Relaxed structures: Ba3SnS5

Biaxial strain was applied to Ba3SnS5 in the (001) plane. Positive strain is tensile. Indices refer to the conventional cell of the ordered crystal (I4/mcm). The atoms and the rest of the lattice relaxed, so that the only stress is the imposed one.

Ba3SnS5 (I4/mcm), +1% biaxial strain in the (001) plane, relaxed in PBEsol (VASP):
{"group": "I4/mcm", "cell": {"a": 8.441, "c": 14.24}, "sites": [["Ba", "4a", 0, 0, 0.25], ["Ba", "8h", 0.1608, 0.3392, 0.5], ["S", "4c", 0, 0, 0], ["S", "16l", 0.1542, 0.3458, 0.146], ["Sn", "4b", 0, 0.5, 0.25]]}

Ba3SnS5 (I4/mcm), +2% biaxial strain in the (001) plane, relaxed in PBEsol (VASP):
{"group": "I4/mcm", "cell": {"a": 8.525, "c": 14.109}, "sites": [["Ba", "4a", 0, 0, 0.25], ["Ba", "8h", 0.1613, 0.3387, 0.5], ["S", "4c", 0, 0, 0], ["S", "16l", 0.1531, 0.3469, 0.1454], ["Sn", "4b", 0, 0.5, 0.25]]}

Ba3SnS5 (I4/mcm), +3% biaxial strain in the (001) plane, relaxed in PBEsol (VASP):
{"group": "I4/mcm", "cell": {"a": 8.608, "c": 13.978}, "sites": [["Ba", "4a", 0, 0, 0.25], ["Ba", "8h", 0.1617, 0.3383, 0.5], ["S", "4c", 0, 0, 0], ["S", "16l", 0.1519, 0.3481, 0.1448], ["Sn", "4b", 0, 0.5, 0.25]]}

Ba3SnS5 (I4/mcm), +3% biaxial strain in the (001) plane, other dimensions held, relaxed in PBEsol (VASP):
{"group": "I4/mcm", "cell": {"a": 8.608, "c": 14.372}, "sites": [["Ba", "4a", 0, 0, 0.25], ["Ba", "8h", 0.1637, 0.3363, 0.5], ["S", "4c", 0, 0, 0], ["S", "16l", 0.1513, 0.3487, 0.1458], ["Sn", "4b", 0, 0.5, 0.25]]}
